Relaxed structures: SrGeF6

In SrGeF6, every F atom was replaced by H, Cl or Br. Each began in the structure of SrGeF6, and the atoms and the lattice relaxed within its symmetry.

SrGeF6 (Fm-3m), relaxed in PBEsol (GPAW):
{"group": "Fm-3m", "cell": {"a": 8.415}, "sites": [["F", "24e", 0, 0, 0.2842], ["Ge", "4b", 0, 0, 0.5], ["Sr", "4a", 0, 0, 0]]}

SrGeF6 (Fm-3m), relaxed in PBEsol+D3(BJ)-ATM (our DFT code):
{"group": "Fm-3m", "cell": {"a": 8.373}, "sites": [["F", "24e", 0, 0, 0.2842], ["Ge", "4b", 0, 0, 0.5], ["Sr", "4a", 0, 0, 0]]}

SrGeF6 (Fm-3m), relaxed in SCAN (VASP):
{"group": "Fm-3m", "cell": {"a": 8.416}, "sites": [["F", "24e", 0, 0, 0.2851], ["Ge", "4b", 0, 0, 0.5], ["Sr", "4a", 0, 0, 0]]}

SrGeF6 (Fm-3m), relaxed in r2SCAN-L (VASP):
{"group": "Fm-3m", "cell": {"a": 8.42}, "sites": [["F", "24e", 0, 0, 0.285], ["Ge", "4b", 0, 0, 0.5], ["Sr", "4a", 0, 0, 0]]}

SrGeH6 (Fm-3m), unstable to distortion according to a learned potential, relaxed in PBEsol (GPAW):
{"group": "Fm-3m", "cell": {"a": 8.049}, "sites": [["Ge", "4b", 0, 0, 0.5], ["H", "24e", 0, 0, 0.2913], ["Sr", "4a", 0, 0, 0]]}

SrGeH6 (Fm-3m), unstable to distortion according to a learned potential, relaxed in r2SCAN (our DFT code):
{"group": "Fm-3m", "cell": {"a": 8.047}, "sites": [["Ge", "4b", 0, 0, 0.5], ["H", "24e", 0, 0, 0.2936], ["Sr", "4a", 0, 0, 0]]}

SrGeH6 (Fm-3m), unstable to distortion according to a learned potential, relaxed in PBEsol+D3(BJ)-ATM (our DFT code):
{"group": "Fm-3m", "cell": {"a": 7.974}, "sites": [["Ge", "4b", 0, 0, 0.5], ["H", "24e", 0, 0, 0.291], ["Sr", "4a", 0, 0, 0]]}

SrGeH6 (Fm-3m), unstable to distortion according to a learned potential, relaxed in SCAN (VASP):
{"group": "Fm-3m", "cell": {"a": 8.049}, "sites": [["Ge", "4b", 0, 0, 0.5], ["H", "24e", 0, 0, 0.2931], ["Sr", "4a", 0, 0, 0]]}

SrGeH6 (Fm-3m), unstable to distortion according to a learned potential, relaxed in r2SCAN-L (VASP):
{"group": "Fm-3m", "cell": {"a": 8.02}, "sites": [["Ge", "4b", 0, 0, 0.5], ["H", "24e", 0, 0, 0.2931], ["Sr", "4a", 0, 0, 0]]}

SrGeH6 (Fm-3m), unstable to distortion according to a learned potential, relaxed in rev-vdW-DF2 (CP2K):
{"group": "Fm-3m", "cell": {"a": 8.101}, "sites": [["Ge", "4b", 0, 0, 0.5], ["H", "24e", 0, 0, 0.2923], ["Sr", "4a", 0, 0, 0]]}

SrGeCl6 (Fm-3m), unstable to distortion according to a learned potential, relaxed in HSE06 (our DFT code):
{"group": "Fm-3m", "cell": {"a": 10.365}, "sites": [["Cl", "24e", 0, 0, 0.2788], ["Ge", "4b", 0, 0, 0.5], ["Sr", "4a", 0, 0, 0]]}

SrGeCl6 (Fm-3m), unstable to distortion according to a learned potential, relaxed in PBEsol (GPAW):
{"group": "Fm-3m", "cell": {"a": 10.284}, "sites": [["Cl", "24e", 0, 0, 0.2767], ["Ge", "4b", 0, 0, 0.5], ["Sr", "4a", 0, 0, 0]]}

SrGeCl6 (Fm-3m), unstable to distortion according to a learned potential, relaxed in PBEsol+D3(BJ)-ATM (our DFT code):
{"group": "Fm-3m", "cell": {"a": 10.195}, "sites": [["Cl", "24e", 0, 0, 0.2756], ["Ge", "4b", 0, 0, 0.5], ["Sr", "4a", 0, 0, 0]]}

SrGeCl6 (Fm-3m), unstable to distortion according to a learned potential, relaxed in SCAN (VASP):
{"group": "Fm-3m", "cell": {"a": 10.325}, "sites": [["Cl", "24e", 0, 0, 0.2775], ["Ge", "4b", 0, 0, 0.5], ["Sr", "4a", 0, 0, 0]]}

SrGeCl6 (Fm-3m), unstable to distortion according to a learned potential, relaxed in rev-vdW-DF2 (CP2K):
{"group": "Fm-3m", "cell": {"a": 10.379}, "sites": [["Cl", "24e", 0, 0, 0.276], ["Ge", "4b", 0, 0, 0.5], ["Sr", "4a", 0, 0, 0]]}

SrGeBr6 (Fm-3m), unstable to distortion according to a learned potential, relaxed in HSE06 (our DFT code):
{"group": "Fm-3m", "cell": {"a": 11.032}, "sites": [["Br", "24e", 0, 0, 0.2758], ["Ge", "4b", 0, 0, 0.5], ["Sr", "4a", 0, 0, 0]]}

SrGeBr6 (Fm-3m), unstable to distortion according to a learned potential, relaxed in PBEsol (GPAW):
{"group": "Fm-3m", "cell": {"a": 10.942}, "sites": [["Br", "24e", 0, 0, 0.2735], ["Ge", "4b", 0, 0, 0.5], ["Sr", "4a", 0, 0, 0]]}

SrGeBr6 (Fm-3m), unstable to distortion according to a learned potential, relaxed in PBEsol+D3(BJ)-ATM (our DFT code):
{"group": "Fm-3m", "cell": {"a": 10.811}, "sites": [["Br", "24e", 0, 0, 0.2722], ["Ge", "4b", 0, 0, 0.5], ["Sr", "4a", 0, 0, 0]]}

SrGeBr6 (Fm-3m), unstable to distortion according to a learned potential, relaxed in SCAN (VASP):
{"group": "Fm-3m", "cell": {"a": 10.995}, "sites": [["Br", "24e", 0, 0, 0.2743], ["Ge", "4b", 0, 0, 0.5], ["Sr", "4a", 0, 0, 0]]}

SrGeBr6 (Fm-3m), unstable to distortion according to a learned potential, relaxed in r2SCAN-L (VASP):
{"group": "Fm-3m", "cell": {"a": 11.004}, "sites": [["Br", "24e", 0, 0, 0.2738], ["Ge", "4b", 0, 0, 0.5], ["Sr", "4a", 0, 0, 0]]}

SrGeBr6 (Fm-3m), unstable to distortion according to a learned potential, relaxed in rev-vdW-DF2 (CP2K):
{"group": "Fm-3m", "cell": {"a": 11.065}, "sites": [["Br", "24e", 0, 0, 0.2727], ["Ge", "4b", 0, 0, 0.5], ["Sr", "4a", 0, 0, 0]]}
